W2Pd4CdAu (R-3m)

W2Pd4CdAu was modelled from VPd2Au (P4/mmm) by relaxing it anew from a structure of space group R-3m, then replacing V by W, then making a 1 + 1 superlattice of Au and Cd (0001) planes.

Method
Our DFT code relaxed the cell in r2SCAN, with our DFT code's soft PAW datasets, plane waves to 500 eV, Gaussian smearing of 0.1 eV. A copy was also relaxed with PBEsol (our DFT code) and the machine-learned potential PET-OMAD-S.

Computing times, on virtual CPUs of a shared Intel Xeon server
Method | k-points | One run
r2SCAN (our DFT code) | 16×16×16 | 3.1 min on 4 CPUs
r2SCAN (VASP) | 16×16×16 | not given
PBEsol (our DFT code) | 16×16×16 | 3.9 min on 2 CPUs
OFR2 (VASP) | 16×16×16 | not given
r2SCAN+D3(BJ)-ATM (our DFT code) | 16×16×16 | 2.3 min on 4 CPUs
PET-OMAD-S | n/a | under 1 s on 1 CPU
One run is the wall time to compute the 8-atom cell from scratch, at fixed geometry with those k-points, plus any analysis of its bands, orbitals and charges, which differs between methods.

The density of states is a broadened average over interpolated bands, and can be 20% or more from the value at the Fermi level itself. The k-mesh alone can make changes of about 3% in the density of states, so its trend here is hardly resolved.

Structure
The crystal is trigonal (R-3m). Its primitive cell in extended XYZ format, in Å:
8
Lattice="1.4123 -2.4462 0 -2.8246 0 0 -1.4123 -0.8154 -18.3826" pbc="T T T"
W -1.412 -2.446 -0.018
W 0 -1.631 -9.173
Pd -1.412 -0.815 -11.401
Pd 0 -1.631 -2.191
Pd -2.825 -1.631 -16.173
Pd -1.412 -2.446 -7
Cd -1.412 -2.446 -13.787
Au -1.412 -0.815 -4.596

Stability
At 0 K, PET-OMAD-S finds no imaginary vibration in a supercell of 32 atoms.

Properties
Method | Formation energy (eV/atom) | Volume per atom (Å³) | Bulk modulus (GPa) | Density of states within 0.4 eV of E_F (states/eV per atom)
r2SCAN | −0.010 | 15.88 | n/a | 0.70
PBEsol | −0.047 | 15.55 | 202 | 0.74
PET-OMAD-S | −0.045 | 15.56 | 191 | n/a

It has no band gap in r2SCAN, and the states at the Fermi level are mainly W d and Pd d.